Relaxed structures: Al2TeSe

In Al2TeSe, one Al atom in 16 (site 2 of 4) was replaced by Zn, Ge or Cd. All runs used one cell of 32 atoms, in which the atoms and the lattice relaxed.

Zn substituting for Al (site 2 of 4) in Al2TeSe (P3m1), 1 in 16, spin-polarized, relaxed in r2SCAN+D3(BJ) (VASP):
{"group": "P3m1", "cell": {"a": 7.868, "c": 16.402}, "sites": [["Al", "1a", 0, 0, 0.4379], ["Al", "1c", "2/3", "1/3", 0.0639], ["Al", "1c", "2/3", "1/3", 0.9077], ["Al", "3d", 0.003, 0.5015, 0.4373], ["Al", "3d", 0.0082, 0.5041, 0.5939], ["Al", "3d", 0.1667, 0.3334, 0.0638], ["Al", "3d", 0.1667, 0.3335, 0.9076], ["Se", "1b", "1/3", "2/3", 0.8449], ["Se", "1c", "2/3", "1/3", 0.6504], ["Se", "3d", 0.1674, 0.3348, 0.6536], ["Se", "3d", 0.3334, 0.1667, 0.8449], ["Te", "1b", "1/3", "2/3", 0.1447], ["Te", "1c", "2/3", "1/3", 0.3586], ["Te", "3d", 0.1663, 0.3326, 0.3556], ["Te", "3d", 0.3333, 0.1666, 0.1447], ["Zn", "1a", 0, 0, 0.5881]]}

Zn substituting for Al (site 2 of 4) in Al2TeSe (P3m1), 1 in 16, spin-polarized, relaxed in rev-vdW-DF2 (VASP):
{"group": "P3m1", "cell": {"a": 7.914, "c": 16.333}, "sites": [["Al", "1a", 0, 0, 0.4366], ["Al", "1c", "2/3", "1/3", 0.0652], ["Al", "1c", "2/3", "1/3", 0.9077], ["Al", "3d", 0.0036, 0.5018, 0.4359], ["Al", "3d", 0.0087, 0.5044, 0.5941], ["Al", "3d", 0.1663, 0.3326, 0.0651], ["Al", "3d", 0.1665, 0.333, 0.9075], ["Se", "1b", "1/3", "2/3", 0.8431], ["Se", "1c", "2/3", "1/3", 0.6525], ["Se", "3d", 0.1673, 0.3346, 0.6561], ["Se", "3d", 0.3335, 0.1667, 0.8424], ["Te", "1b", "1/3", "2/3", 0.1475], ["Te", "1c", "2/3", "1/3", 0.3556], ["Te", "3d", 0.1663, 0.3327, 0.352], ["Te", "3d", 0.3334, 0.1667, 0.1481], ["Zn", "1a", 0, 0, 0.5878]]}

Ge substituting for Al (site 2 of 4) in Al2TeSe (P3m1), 1 in 16, spin-polarized, relaxed in r2SCAN+D3(BJ) (VASP):
{"group": "P3m1", "cell": {"a": 7.869, "c": 16.763}, "sites": [["Al", "1a", 0, 0, 0.4361], ["Al", "1c", "2/3", "1/3", 0.0627], ["Al", "1c", "2/3", "1/3", 0.9099], ["Al", "3d", 0.0007, 0.5004, 0.589], ["Al", "3d", 0.1666, 0.3332, 0.9104], ["Al", "3d", 0.1666, 0.3333, 0.063], ["Al", "3d", 0.5017, 0.0034, 0.4372], ["Ge", "1a", 0, 0, 0.5918], ["Se", "1b", "1/3", "2/3", 0.8483], ["Se", "1c", "2/3", "1/3", 0.6517], ["Se", "3d", 0.1736, 0.3472, 0.6522], ["Se", "3d", 0.3329, 0.1664, 0.8479], ["Te", "1b", "1/3", "2/3", 0.1425], ["Te", "1c", "2/3", "1/3", 0.3554], ["Te", "3d", 0.1667, 0.3333, 0.3585], ["Te", "3d", 0.3335, 0.1668, 0.1424]]}

Ge substituting for Al (site 2 of 4) in Al2TeSe (P3m1), 1 in 16, spin-polarized, relaxed in rev-vdW-DF2 (VASP):
{"group": "P3m1", "cell": {"a": 7.915, "c": 16.668}, "sites": [["Al", "1a", 0, 0, 0.4347], ["Al", "1c", "2/3", "1/3", 0.064], ["Al", "1c", "2/3", "1/3", 0.9096], ["Al", "3d", 0.0008, 0.5004, 0.5893], ["Al", "3d", 0.1664, 0.3327, 0.0642], ["Al", "3d", 0.1664, 0.3328, 0.91], ["Al", "3d", 0.5013, 0.0026, 0.4358], ["Ge", "1a", 0, 0, 0.5928], ["Se", "1b", "1/3", "2/3", 0.8459], ["Se", "1c", "2/3", "1/3", 0.6541], ["Se", "3d", 0.1738, 0.3477, 0.6553], ["Se", "3d", 0.333, 0.1665, 0.8451], ["Te", "1b", "1/3", "2/3", 0.1453], ["Te", "1c", "2/3", "1/3", 0.3527], ["Te", "3d", 0.1668, 0.3335, 0.3548], ["Te", "3d", 0.3335, 0.1668, 0.1457]]}

Cd substituting for Al (site 2 of 4) in Al2TeSe (P3m1), 1 in 16, spin-polarized, relaxed in r2SCAN+D3(BJ) (VASP):
{"group": "P3m1", "cell": {"a": 7.899, "c": 16.472}, "sites": [["Al", "1a", 0, 0, 0.426], ["Al", "1c", "2/3", "1/3", 0.0642], ["Al", "1c", "2/3", "1/3", 0.9086], ["Al", "3d", 0.0058, 0.5029, 0.438], ["Al", "3d", 0.0124, 0.5062, 0.5948], ["Al", "3d", 0.1662, 0.3324, 0.064], ["Al", "3d", 0.1664, 0.3328, 0.9084], ["Cd", "1a", 0, 0, 0.5823], ["Se", "1b", "1/3", "2/3", 0.8475], ["Se", "1c", "2/3", "1/3", 0.6476], ["Se", "3d", 0.173, 0.346, 0.658], ["Se", "3d", 0.3337, 0.1668, 0.8462], ["Te", "1b", "1/3", "2/3", 0.1432], ["Te", "1c", "2/3", "1/3", 0.3619], ["Te", "3d", 0.1695, 0.339, 0.3524], ["Te", "3d", 0.3335, 0.1667, 0.1444]]}

Cd substituting for Al (site 2 of 4) in Al2TeSe (P3m1), 1 in 16, spin-polarized, relaxed in rev-vdW-DF2 (VASP):
{"group": "P3m1", "cell": {"a": 7.944, "c": 16.391}, "sites": [["Al", "1a", 0, 0, 0.425], ["Al", "1c", "2/3", "1/3", 0.0653], ["Al", "1c", "2/3", "1/3", 0.9082], ["Al", "3d", 0.0059, 0.503, 0.4368], ["Al", "3d", 0.0124, 0.5062, 0.5952], ["Al", "3d", 0.166, 0.3321, 0.0652], ["Al", "3d", 0.1663, 0.3326, 0.9082], ["Cd", "1a", 0, 0, 0.5824], ["Se", "1b", "1/3", "2/3", 0.8452], ["Se", "1c", "2/3", "1/3", 0.6505], ["Se", "3d", 0.1726, 0.3453, 0.6605], ["Se", "3d", 0.3336, 0.1668, 0.8436], ["Te", "1b", "1/3", "2/3", 0.1461], ["Te", "1c", "2/3", "1/3", 0.3587], ["Te", "3d", 0.1696, 0.3392, 0.3491], ["Te", "3d", 0.3336, 0.1668, 0.1477]]}
